Relaxed structures: Ga7PAs6

One point defect at a time was put into Ga7PAs6: Ga vacancy (site 4 of 7); Ga vacancy (site 6 of 7). The perfect cell has 42 atoms. Its lattice was held, and the atoms relaxed.

Ga7PAs6 (Cm), relaxed in r2SCAN:
{"group": "Cm", "cell": {"a": 17.355, "b": 3.988, "c": 9.758, "beta": 111.97}, "sites": [["As", "2a", 0.0733, 0.5, 0.9644], ["As", "2a", 0.1439, 0, 0.6793], ["As", "2a", 0.214, 0.5, 0.3897], ["As", "2a", 0.3575, 0.5, 0.8251], ["As", "2a", 0.4272, 0, 0.5346], ["As", "2a", 0.4983, 0.5, 0.2497], ["Ga", "2a", 0.0016, 0, 0.0013], ["Ga", "2a", 0.0711, 0.5, 0.7121], ["Ga", "2a", 0.1425, 0, 0.4272], ["Ga", "2a", 0.2179, 0.5, 0.1406], ["Ga", "2a", 0.2865, 0, 0.8645], ["Ga", "2a", 0.3562, 0.5, 0.573], ["Ga", "2a", 0.4246, 0, 0.2811], ["P", "2a", 0.2856, 0, 0.1073]]}

Ga7PAs6 (Cm), relaxed in PBEsol:
{"group": "Cm", "cell": {"a": 17.322, "b": 3.983, "c": 9.742, "beta": 111.95}, "sites": [["As", "2a", 0.0734, 0.5, 0.9643], ["As", "2a", 0.144, 0, 0.6794], ["As", "2a", 0.2139, 0.5, 0.3894], ["As", "2a", 0.3575, 0.5, 0.8254], ["As", "2a", 0.4271, 0, 0.5345], ["As", "2a", 0.4982, 0.5, 0.2498], ["Ga", "2a", 0.0018, 0, 0.0015], ["Ga", "2a", 0.0711, 0.5, 0.7118], ["Ga", "2a", 0.1425, 0, 0.4271], ["Ga", "2a", 0.2181, 0.5, 0.1404], ["Ga", "2a", 0.2866, 0, 0.8649], ["Ga", "2a", 0.3561, 0.5, 0.5732], ["Ga", "2a", 0.4244, 0, 0.2809], ["P", "2a", 0.2855, 0, 0.1073]]}

A neutral Ga vacancy (site 4 of 7) in Ga7PAs6 (Cm), 42-atom cell, relaxed in r2SCAN:
41
Lattice="-3.6519 0 9.0485 -8.6776 -5.9817 -0.0018 8.6776 -5.9817 0.0018" pbc="T T T"
As -1.421 -9.99 0.323
As -1.403 -5.982 0.324
As -1.421 -1.973 0.323
Ga -5.456 -7.982 1.217
Ga -5.456 -3.981 1.217
Ga 3.287 -5.982 1.286
As 1.842 -7.964 1.595
As -6.848 -5.982 1.553
As 1.842 -3.999 1.595
Ga -2.318 -10.031 2.628
Ga -2.279 -5.982 2.61
Ga -2.318 -1.933 2.628
As -3.662 -7.986 2.905
As -3.662 -3.978 2.905
As 4.928 -5.982 3.126
Ga 0.991 -7.964 3.904
Ga -7.742 -5.982 3.851
Ga 0.991 -3.999 3.904
As -0.435 -9.968 4.221
As -0.429 -5.982 4.221
As -0.435 -1.996 4.221
Ga -4.576 -8.032 5.188
Ga -4.576 -3.931 5.188
As 2.84 -7.824 5.499
As -5.937 -5.982 5.512
As 2.84 -4.14 5.499
Ga -1.366 -10.036 6.509
Ga -1.316 -5.982 6.522
Ga -1.366 -1.928 6.509
As 5.781 -5.982 6.619
As -2.711 -7.989 6.791
As -2.711 -3.975 6.791
Ga 1.776 -7.965 7.717
Ga 1.776 -3.999 7.717
Ga -6.927 -5.982 7.764
P -8.226 -7.97 8.056
P 0.475 -5.982 8.089
P -8.226 -3.993 8.056
Ga -3.675 -7.988 9.045
Ga 5.02 -5.982 8.951
Ga -3.675 -3.975 9.045

A neutral Ga vacancy (site 4 of 7) in Ga7PAs6 (Cm), 42-atom cell, relaxed in PBEsol:
41
Lattice="-3.6441 0 9.0343 -8.661 -5.975 -0.0025 8.661 -5.975 0.0025" pbc="T T T"
Ga -0.025 -7.985 -0.001
Ga -0.025 -3.965 -0.001
As -1.431 -9.985 0.324
As -1.406 -5.975 0.325
As -1.431 -1.965 0.324
Ga -5.439 -7.976 1.207
Ga -5.439 -3.974 1.207
Ga 3.297 -5.975 1.301
As -6.839 -5.975 1.53
As 1.839 -7.952 1.599
As 1.839 -3.998 1.599
Ga -2.317 -10.03 2.635
Ga -2.269 -5.975 2.614
Ga -2.317 -1.92 2.635
As -3.658 -7.98 2.906
As -3.658 -3.97 2.906
As 4.895 -5.975 3.199
Ga -7.73 -5.975 3.834
Ga 1.014 -7.953 3.92
Ga 1.014 -3.997 3.92
As -0.428 -9.95 4.217
As -0.418 -5.975 4.224
As -0.428 -2 4.217
Ga -4.587 -8.037 5.187
Ga -4.587 -3.913 5.187
As 2.895 -7.74 5.485
As -5.926 -5.975 5.497
As 2.895 -4.21 5.485
Ga -1.378 -10.04 6.497
Ga -1.31 -5.975 6.524
As 5.702 -5.975 6.538
Ga -1.378 -1.91 6.497
As -2.709 -7.983 6.779
As -2.709 -3.967 6.779
Ga 1.776 -7.956 7.682
Ga -6.92 -5.975 7.745
Ga 1.776 -3.994 7.682
P -8.214 -7.963 8.031
P -8.214 -3.987 8.031
P 0.482 -5.975 8.085
Ga 5.01 -5.975 8.906

A neutral Ga vacancy (site 6 of 7) in Ga7PAs6 (Cm), 42-atom cell, spin-polarized, relaxed in r2SCAN:
41
Lattice="-3.6519 0 9.0485 -8.6776 -5.9817 -0.0018 8.6776 -5.9817 0.0018" pbc="T T T"
Ga -0.062 -3.93 0.018
Ga -0.062 -0.058 0.018
As -1.394 -9.977 0.323
As -1.394 -5.975 0.323
As -1.481 -1.994 0.551
Ga -5.47 -7.976 1.209
Ga 3.267 -5.993 1.265
Ga -5.411 -3.977 1.263
As 1.849 -7.976 1.596
As -6.839 -5.978 1.59
As 1.838 -3.991 1.592
Ga -2.292 -10.017 2.607
Ga -2.292 -5.935 2.607
As -3.668 -7.976 2.891
As 5.126 -6.124 2.873
As -3.552 -3.845 2.872
Ga 0.945 -7.976 3.885
Ga -7.801 -6.042 3.854
Ga 0.877 -3.928 3.856
As -0.63 -1.994 4.053
As -0.437 -9.977 4.215
As -0.437 -5.974 4.215
Ga 4.144 -5.996 5.122
Ga -4.533 -3.974 5.12
Ga -4.572 -7.976 5.17
As 2.76 -7.976 5.542
As -5.957 -5.984 5.489
As 2.72 -3.986 5.491
Ga -1.305 -1.994 6.43
Ga -1.322 -9.98 6.516
Ga -1.322 -5.971 6.516
As -2.713 -7.976 6.791
As -2.728 -3.969 6.796
As -2.728 -0.019 6.796
Ga 1.814 -7.976 7.843
Ga -6.914 -5.976 7.766
Ga 1.764 -3.993 7.768
P -8.219 -7.976 8.048
P 0.468 -5.988 8.087
P -8.209 -3.981 8.086
Ga -3.666 -7.976 9.046

A neutral Ga vacancy (site 6 of 7) in Ga7PAs6 (Cm), 42-atom cell, spin-polarized, relaxed in PBEsol:
41
Lattice="-3.6441 0 9.0343 -8.661 -5.975 -0.0025 8.661 -5.975 0.0025" pbc="T T T"
Ga -0.008 -7.967 0.003
Ga -0.069 -3.914 0.029
Ga -0.069 -0.069 0.029
As -1.394 -9.967 0.329
As -1.394 -5.966 0.329
As -1.51 -1.992 0.639
Ga -5.462 -7.967 1.194
Ga 3.283 -5.988 1.278
Ga -5.378 -3.97 1.275
As 1.855 -7.967 1.602
As -6.821 -5.967 1.589
As 1.84 -3.991 1.592
Ga -2.306 -10.016 2.611
Ga -2.306 -5.918 2.611
As -3.663 -7.967 2.879
As 5.177 -6.188 2.854
As -3.484 -3.77 2.851
Ga -7.804 -6.053 3.845
Ga 0.857 -3.906 3.847
Ga 0.949 -7.967 3.891
As -0.709 -1.992 3.98
As -0.442 -9.969 4.21
As -0.442 -5.965 4.21
Ga 4.147 -5.988 5.088
Ga -4.514 -3.97 5.085
Ga -4.567 -7.967 5.155
As 2.764 -7.967 5.544
As -5.951 -5.973 5.469
As 2.71 -3.985 5.472
Ga -1.295 -1.992 6.393
Ga -1.316 -9.974 6.512
Ga -1.316 -5.959 6.512
As -2.711 -7.967 6.781
As -2.734 -3.958 6.789
As -2.734 -0.026 6.789
Ga -6.896 -5.968 7.75
Ga 1.765 -3.991 7.752
Ga 1.826 -7.967 7.851
P -8.203 -7.967 8.018
P 0.472 -5.983 8.08
P -8.189 -3.975 8.078
